Relaxed structures: SiTe2

In SiTe2, one Si atom in 9 was replaced by Ru, Pd or Ir. All runs used one cell of 27 atoms, in which the atoms and the lattice relaxed.

SiTe2 (P-3m1), relaxed in r2SCAN+rVV10 (VASP):
{"group": "P-3m1", "cell": {"a": 3.787, "c": 6.778}, "sites": [["Si", "1a", 0, 0, 0], ["Te", "2d", "1/3", "2/3", 0.238]]}

Ru substituting for Si in SiTe2 (P-3m1), 1 in 9, relaxed in r2SCAN+rVV10 (VASP):
{"group": "R-3m", "cell": {"a": 11.381, "c": 20.105}, "sites": [["Ru", "3a", 0, 0, 0], ["Si", "6c", 0, 0, 0.3302], ["Si", "18f", 0, 0.3337, 0], ["Te", "18h", 0.1069, 0.5535, 0.92], ["Te", "18h", 0.1085, 0.2169, 0.5859], ["Te", "18h", 0.1092, 0.2184, 0.9239]]}

Ru substituting for Si in SiTe2 (P-3m1), 1 in 9, relaxed in rev-vdW-DF2 (VASP):
{"group": "R-3m", "cell": {"a": 11.469, "c": 19.23}, "sites": [["Ru", "3a", 0, 0, 0], ["Si", "6c", 0, 0, 0.3271], ["Si", "18f", 0, 0.3346, 0], ["Te", "18h", 0.1055, 0.5528, 0.9141], ["Te", "18h", 0.1076, 0.2152, 0.5827], ["Te", "18h", 0.1088, 0.2176, 0.9204]]}

Pd substituting for Si in SiTe2 (P-3m1), 1 in 9, relaxed in r2SCAN+rVV10 (VASP):
{"group": "R-3m", "cell": {"a": 11.379, "c": 20.111}, "sites": [["Pd", "3a", 0, 0, 0], ["Si", "6c", 0, 0, 0.3303], ["Si", "18f", 0, 0.334, 0], ["Te", "18h", 0.1087, 0.5543, 0.9191], ["Te", "18h", 0.1098, 0.2196, 0.5874], ["Te", "18h", 0.1098, 0.5549, 0.5888]]}

Pd substituting for Si in SiTe2 (P-3m1), 1 in 9, relaxed in rev-vdW-DF2 (VASP):
{"group": "R-3m", "cell": {"a": 11.374, "c": 19.833}, "sites": [["Pd", "3a", 0, 0, 0], ["Si", "6c", 0, 0, 0.3259], ["Si", "18f", 0, 0.3343, 0], ["Te", "18h", 0.1056, 0.5528, 0.9147], ["Te", "18h", 0.1085, 0.217, 0.5861], ["Te", "18h", 0.111, 0.5555, 0.5861]]}

Ir substituting for Si in SiTe2 (P-3m1), 1 in 9, relaxed in r2SCAN+rVV10 (VASP):
{"group": "R-3m", "cell": {"a": 11.389, "c": 20.142}, "sites": [["Ir", "3a", 0, 0, 0], ["Si", "6c", 0, 0, 0.3311], ["Si", "18f", 0, 0.3347, 0], ["Te", "18h", 0.1082, 0.5541, 0.9201], ["Te", "18h", 0.1091, 0.2181, 0.5862], ["Te", "18h", 0.11, 0.22, 0.9242]]}

Ir substituting for Si in SiTe2 (P-3m1), 1 in 9, relaxed in rev-vdW-DF2 (VASP):
{"group": "R-3m", "cell": {"a": 11.414, "c": 19.679}, "sites": [["Ir", "3a", 0, 0, 0], ["Si", "6c", 0, 0, 0.3278], ["Si", "18f", 0, 0.3352, 0], ["Te", "18h", 0.1061, 0.553, 0.9156], ["Te", "18h", 0.1082, 0.2164, 0.5841], ["Te", "18h", 0.1097, 0.2194, 0.9213]]}
